Trigonal PbSiAs2 from first principles

The starting structure is that of InN (P6_3mc), with In replaced by equal parts of Pb and Si and N replaced by As in one ordered arrangement.

How was it computed?
LDA: plane-wave DFT (GPAW), gave the structure

Computing times, on virtual CPUs of a shared server
Method | k-points | One run
LDA (GPAW) | 9×9×5 | 1.7 min on 2 CPUs
One run is the wall time to compute the 4-atom cell from scratch, at fixed geometry with those k-points, plus any analysis of its bands, orbitals and charges, which differs between methods.

A machine-learned potential finds that this structure, once disturbed, distorts and gains at least 139 meV per atom. The density of states is a broadened average over interpolated bands, and can be 20% or more from the value at the Fermi level itself. The Fermi velocity is from interpolated bands, which at times puts it 10 to 20% too low.

Where are the atoms?
The crystal is trigonal, P3m1 (No. 156), with a = 4.336 Å, c = 6.398 Å. Its sites are Si 1b (1/3, 2/3, 0.458); As 1b (1/3, 2/3, 0.830), 1a (0, 0, 0.459); Pb 1a (0, 0, 0.012).

What does the calculation predict?
Method | Formation energy (eV/atom) | Volume per atom (Å³) | Density of states at E_F (states/eV per atom) | Mean Fermi velocity (10⁵ m/s)
LDA | 0.264 | 26.04 | 0.36 | 6.3

It has no band gap in LDA. LAK in the program VASP has no result, as its relaxation didn't settle in 14 steps. The machine-learned potential PET-MAD-S 1.6 has no result, as it relaxes the parent to another structure.

What is known of its stability?
In LDA it is unstable against its elements.